Relaxed structures: BaCaO2

In BaCaO2, one Ba atom in 8 was replaced by Sc, Rb or Y. All runs used one cell of 32 atoms, in which the atoms and the lattice relaxed.

BaCaO2 (Pnma), relaxed in r2SCAN:
{"group": "Pnma", "cell": {"a": 6.256, "b": 3.713, "c": 12.127}, "sites": [["Ba", "4c", 0.0897, 0.75, 0.1421], ["Ca", "4c", 0.0871, 0.25, 0.3926], ["O", "4c", 0.1561, 0.75, 0.752], ["O", "4c", 0.2157, 0.75, 0.4817]]}

Sc substituting for Ba in BaCaO2 (Pnma), 1 in 8, spin-polarized, relaxed in r2SCAN:
32
Lattice="-6.2189 3.7357 0.0104 6.2189 3.7357 -0.0104 0.0199 3.7357 -12.085" pbc="T T T"
O -4.432 6.528 -11.878
O 1.786 6.547 -11.889
Ca -3.622 8.405 -10.804
Ca 2.603 8.405 -10.809
Ba -0.532 6.558 -10.37
Ba -0.532 10.253 -10.37
O 1.03 4.67 -9.061
O -2.12 4.67 -9.032
O -2.133 8.405 -8.99
O 1.004 8.405 -9.05
Ba 2.593 6.542 -7.751
Ba -3.626 6.533 -7.741
Ca -0.535 4.67 -7.421
Ca -0.545 8.405 -7.307
O -1.26 2.865 -6.291
O -1.26 6.475 -6.291
O 1.66 4.67 -5.689
O 1.331 8.405 -5.722
Ca 0.462 2.781 -4.753
Ca 0.462 6.559 -4.753
Ba -2.539 4.67 -4.363
Sc 3.049 4.67 -4.224
O 2.251 3.199 -3.25
O 2.251 6.14 -3.25
O -0.927 2.813 -2.975
O -0.927 6.527 -2.975
Ba 0.428 0.934 -1.737
Ba 0.522 4.67 -1.651
Ca 3.635 2.748 -1.341
Ca -2.583 2.855 -1.331
O 4.465 4.67 -0.224
O -1.642 4.67 -0.068

Sc substituting for Ba in BaCaO2 (Pnma), 1 in 8, spin-polarized, relaxed in PBEsol:
32
Lattice="-6.1632 3.6811 0.0288 6.1632 3.6811 -0.0288 0.0556 3.6811 -12.0092" pbc="T T T"
O 1.781 6.446 -11.856
O -4.383 6.438 -11.827
Ca -3.565 8.283 -10.716
Ca 2.597 8.283 -10.737
Ba -0.498 6.461 -10.298
Ba -0.498 10.104 -10.298
O -2.059 4.601 -8.983
O 1.058 4.601 -9.022
O 1.031 8.283 -9.007
O -2.065 8.283 -8.948
Ba -3.557 6.439 -7.668
Ba 2.606 6.445 -7.697
Ca -0.483 4.601 -7.381
Ca -0.51 8.283 -7.257
O -1.23 2.84 -6.241
O -1.23 6.363 -6.241
O 1.381 8.283 -5.725
O 1.702 4.601 -5.636
Ca 0.479 2.727 -4.713
Ca 0.479 6.476 -4.713
Ba -2.464 4.601 -4.368
Sc 3.054 4.601 -4.156
O 2.226 3.111 -3.189
O 2.226 6.092 -3.189
O -0.953 2.755 -2.96
O -0.953 6.447 -2.96
Ba 0.429 0.92 -1.702
Ba 0.506 4.601 -1.647
Ca 3.604 2.745 -1.329
Ca -2.559 2.776 -1.3
O 4.441 4.601 -0.242
O -1.703 4.601 -0.137

Sc substituting for Ba in BaCaO2 (Pnma), 1 in 8, spin-polarized, relaxed in HSE06:
32
Lattice="-6.2181 3.741 0.009 6.2181 3.741 -0.009 0.0171 3.741 -12.0871" pbc="T T T"
O -4.438 6.537 -11.874
O 1.78 6.556 -11.883
Ca -3.622 8.417 -10.809
Ca 2.604 8.417 -10.815
Ba -0.524 6.573 -10.371
Ba -0.524 10.262 -10.371
O 1.021 4.676 -9.06
O 0.996 8.417 -9.05
O -2.127 4.676 -9.03
O -2.141 8.417 -8.984
Ba -3.62 6.543 -7.758
Ba 2.598 6.55 -7.767
Ca -0.544 4.676 -7.42
Ca -0.547 8.417 -7.305
O -1.268 2.865 -6.287
O -1.268 6.488 -6.287
O 1.648 4.676 -5.7
O 1.332 8.417 -5.72
Ca 0.46 2.78 -4.752
Ca 0.46 6.572 -4.752
Ba -2.548 4.676 -4.362
Sc 3.032 4.676 -4.252
O 2.265 3.214 -3.271
O 2.265 6.139 -3.271
O -0.905 2.827 -2.96
O -0.905 6.526 -2.96
Ba 0.391 0.935 -1.713
Ba 0.522 4.676 -1.658
Ca 3.63 2.743 -1.345
Ca -2.588 2.869 -1.336
O 4.459 4.676 -0.222
O -1.623 4.676 -0.052

Rb substituting for Ba in BaCaO2 (Pnma), 1 in 8, spin-polarized, relaxed in r2SCAN:
32
Lattice="-6.2111 3.7561 -0.0042 6.2111 3.7561 0.0042 -0.0082 3.7561 -12.1626" pbc="T T T"
O -4.446 6.58 -11.921
O 1.766 6.566 -11.917
Ca -3.642 8.451 -10.858
Ca 2.56 8.451 -10.86
Ba -0.554 6.578 -10.421
Ba -0.554 10.325 -10.421
O 0.97 4.695 -9.176
O -2.153 4.695 -9.129
O -2.146 8.451 -9.09
O 0.955 8.451 -9.147
Ba -3.652 6.581 -7.781
Ba 2.56 6.565 -7.777
Ca -0.53 4.695 -7.409
Ca -0.55 8.451 -7.362
O -1.318 2.849 -6.374
O -1.318 6.541 -6.374
O 1.254 4.695 -5.894
O 1.339 8.451 -5.865
Ca 0.519 2.83 -4.802
Ca 0.519 6.56 -4.802
Ba -2.56 4.695 -4.379
Rb 3.672 4.695 -4.401
O 2.086 2.685 -3.008
O -0.923 2.941 -2.973
O -0.923 6.449 -2.973
O 2.086 6.705 -3.008
Ba 0.517 0.939 -1.716
Ba 0.586 4.695 -1.707
Ca -2.57 2.838 -1.305
Ca 3.642 2.796 -1.301
O 4.418 4.695 -0.251
O -1.742 4.695 -0.2

Rb substituting for Ba in BaCaO2 (Pnma), 1 in 8, spin-polarized, relaxed in PBEsol:
32
Lattice="-6.1567 3.7173 -0.0048 6.1567 3.7173 0.0048 -0.0092 3.7173 -12.0769" pbc="T T T"
O -4.417 6.514 -11.837
O 1.74 6.497 -11.832
Ca -3.607 8.364 -10.783
Ca 2.538 8.364 -10.787
Ba -0.544 6.509 -10.351
Ba -0.544 10.219 -10.351
O -2.13 4.647 -9.067
O 0.966 4.647 -9.111
O 0.951 8.364 -9.082
O -2.122 8.364 -9.027
Ba -3.615 6.512 -7.727
Ba 2.541 6.499 -7.722
Ca -0.525 4.647 -7.354
Ca -0.543 8.364 -7.31
O -1.318 2.819 -6.327
O -1.318 6.475 -6.327
O 1.251 4.647 -5.858
O 1.334 8.364 -5.83
Ca 0.514 2.801 -4.764
Ca 0.514 6.492 -4.764
Rb 3.634 4.647 -4.365
Ba -2.543 4.647 -4.337
O 2.061 2.647 -2.983
O -0.92 2.919 -2.953
O -0.92 6.374 -2.953
O 2.061 6.646 -2.983
Ba 0.51 0.929 -1.711
Ba 0.574 4.647 -1.701
Ca -2.549 2.81 -1.299
Ca 3.608 2.766 -1.295
O -1.715 4.647 -0.194
O 4.387 4.647 -0.245

Y substituting for Ba in BaCaO2 (Pnma), 1 in 8, spin-polarized, relaxed in r2SCAN:
32
Lattice="-6.186 3.7129 0.043 6.186 3.7129 -0.043 0.0837 3.7129 -12.0857" pbc="T T T"
O -4.37 6.481 -11.876
O 1.816 6.514 -11.919
Ca -3.583 8.354 -10.777
Ca 2.605 8.354 -10.77
Ba -0.488 6.504 -10.346
Ba -0.488 10.204 -10.346
O 1.044 4.641 -9.094
O -2.048 8.354 -9.067
O 1.036 8.354 -9.085
O -2.038 4.641 -9.013
Ba -3.552 6.509 -7.675
Ba 2.634 6.486 -7.718
Ca -0.469 4.641 -7.368
Ca -0.471 8.354 -7.304
O -1.231 2.818 -6.287
O -1.231 6.465 -6.287
O 1.893 4.641 -5.765
O 1.41 8.354 -5.801
Ca 0.542 2.83 -4.744
Ca 0.542 6.452 -4.744
Ba -2.485 4.641 -4.311
Y 3.487 4.641 -4.122
O -1.122 2.458 -3.093
O 2.2 3.051 -3.111
O 2.2 6.231 -3.111
O -1.122 6.824 -3.093
Ba 0.484 0.928 -1.751
Ba 0.484 4.641 -1.733
Ca -2.59 2.732 -1.256
Ca 3.596 2.837 -1.299
O -1.817 4.641 -0.308
O 4.469 4.641 -0.197

Y substituting for Ba in BaCaO2 (Pnma), 1 in 8, spin-polarized, relaxed in PBEsol:
32
Lattice="-6.1342 3.6507 0.0231 6.1342 3.6507 -0.0231 0.0446 3.6507 -12.0249" pbc="T T T"
O -4.38 6.37 -11.856
O 1.755 6.408 -11.879
Ca -3.574 8.214 -10.731
Ca 2.568 8.214 -10.707
Ba -0.511 6.396 -10.308
Ba -0.511 10.032 -10.308
O -2.045 4.563 -8.968
O 1.018 4.563 -9.039
O -2.056 8.214 -9.009
O 1.011 8.214 -9.022
Ba -3.562 6.401 -7.663
Ba 2.572 6.376 -7.686
Ca -0.496 4.563 -7.341
Ca -0.508 8.214 -7.274
O -1.278 2.775 -6.203
O -1.278 6.352 -6.203
O 1.383 8.214 -5.773
O 1.752 4.563 -5.695
Ca 0.532 2.75 -4.718
Ca 0.532 6.377 -4.718
Ba -2.492 4.563 -4.345
Y 3.447 4.563 -4.119
O -1.109 2.471 -3.099
O 2.17 2.994 -3.108
O 2.17 6.133 -3.108
O -1.109 6.655 -3.099
Ba 0.472 0.913 -1.722
Ba 0.528 4.563 -1.664
Ca -2.559 2.705 -1.275
Ca 3.575 2.771 -1.298
O -1.748 4.563 -0.268
O 4.446 4.563 -0.19

Y substituting for Ba in BaCaO2 (Pnma), 1 in 8, spin-polarized, relaxed in HSE06:
32
Lattice="-6.1826 3.7173 0.0519 6.1826 3.7173 -0.0519 0.1008 3.7173 -12.095" pbc="T T T"
O -4.36 6.49 -11.875
O 1.823 6.521 -11.926
Ca -3.565 8.364 -10.779
Ca 2.618 8.364 -10.78
Ba -0.461 6.512 -10.343
Ba -0.461 10.216 -10.343
O 1.061 4.647 -9.105
O -2.028 8.364 -9.077
O 1.05 8.364 -9.098
O -2.022 4.647 -9.026
Ba -3.515 6.522 -7.675
Ba 2.668 6.489 -7.726
Ca -0.452 4.647 -7.384
Ca -0.444 8.364 -7.31
O -1.202 2.827 -6.316
O -1.202 6.467 -6.316
O 1.945 4.647 -5.773
O 1.436 8.364 -5.805
Ca 0.541 2.834 -4.75
Ca 0.541 6.459 -4.75
Ba -2.483 4.647 -4.315
Y 3.463 4.647 -4.103
O -1.134 2.455 -3.095
O 2.189 3.058 -3.105
O 2.189 6.235 -3.105
O -1.134 6.838 -3.095
Ba 0.444 0.929 -1.748
Ba 0.478 4.647 -1.735
Ca 3.582 2.836 -1.298
Ca -2.601 2.74 -1.246
O -1.814 4.647 -0.313
O 4.461 4.647 -0.209
